Relaxed structures: BaTiO3

In BaTiO3, one Ti atom in 8 was replaced by Gd or Er. All runs used one cell of 40 atoms, in which the atoms and the lattice relaxed.

Gd substituting for Ti in BaTiO3 (Amm2), 1 in 8, spin-polarized, relaxed in PBEsol:
{"group": "Fmm2", "cell": {"a": 11.491, "b": 15.987, "c": 11.553}, "sites": [["Ba", "8c", 0, 0.126, 0.6224], ["Ba", "8c", 0, 0.1264, 0.1179], ["Ba", "16e", 0.2476, 0.1261, 0.8694], ["Gd", "4a", 0, 0, 0.374], ["O", "8c", 0, 0.1228, 0.8816], ["O", "8c", 0, 0.138, 0.3824], ["O", "8d", 0.1202, 0, 0.7571], ["O", "8d", 0.1275, 0, 0.0044], ["O", "8d", 0.131, 0, 0.5133], ["O", "8d", 0.1374, 0, 0.2441], ["O", "16e", 0.1222, 0.2466, 0.7545], ["O", "16e", 0.129, 0.247, 0.0057], ["O", "16e", 0.2497, 0.1265, 0.6276], ["Ti", "4a", 0, 0, 0.8626], ["Ti", "8b", 0.25, 0.25, 0.1115], ["Ti", "8c", 0, 0.2471, 0.8607], ["Ti", "8d", 0.2425, 0, 0.1163]]}

Gd substituting for Ti in BaTiO3 (Amm2), 1 in 8, spin-polarized, relaxed in r2SCAN:
{"group": "Fmm2", "cell": {"a": 11.617, "b": 16.072, "c": 11.69}, "sites": [["Ba", "8c", 0, 0.1254, 0.6222], ["Ba", "8c", 0, 0.1267, 0.118], ["Ba", "16e", 0.2477, 0.1259, 0.8689], ["Gd", "4a", 0, 0, 0.3741], ["O", "8c", 0, 0.1231, 0.882], ["O", "8c", 0, 0.1388, 0.3819], ["O", "8d", 0.1186, 0, 0.759], ["O", "8d", 0.1278, 0, 0.0051], ["O", "8d", 0.1324, 0, 0.515], ["O", "8d", 0.1388, 0, 0.2432], ["O", "16e", 0.121, 0.2465, 0.7551], ["O", "16e", 0.1302, 0.2474, 0.0066], ["O", "16e", 0.2498, 0.1269, 0.1274], ["Ti", "4a", 0, 0, 0.8622], ["Ti", "8b", 0.25, 0.25, 0.1098], ["Ti", "8c", 0, 0.247, 0.8589], ["Ti", "8d", 0.241, 0, 0.1152]]}

Er substituting for Ti in BaTiO3 (Amm2), 1 in 8, spin-polarized, relaxed in PBEsol:
{"group": "Fmm2", "cell": {"a": 11.428, "b": 15.938, "c": 11.474}, "sites": [["Ba", "8c", 0, 0.1261, 0.623], ["Ba", "8c", 0, 0.1265, 0.1188], ["Ba", "16e", 0.2476, 0.1262, 0.8701], ["Er", "4a", 0, 0, 0.3746], ["O", "8c", 0, 0.124, 0.8803], ["O", "8c", 0, 0.1334, 0.3801], ["O", "8d", 0.1209, 0, 0.7562], ["O", "8d", 0.1275, 0, 0.0045], ["O", "8d", 0.1296, 0, 0.5091], ["O", "8d", 0.1332, 0, 0.2462], ["O", "16e", 0.1222, 0.2479, 0.7548], ["O", "16e", 0.1282, 0.2485, 0.0054], ["O", "16e", 0.2497, 0.1258, 0.6277], ["Ti", "4a", 0, 0, 0.8626], ["Ti", "8b", 0.25, 0.25, 0.1123], ["Ti", "8c", 0, 0.2475, 0.8622], ["Ti", "8d", 0.243, 0, 0.117]]}
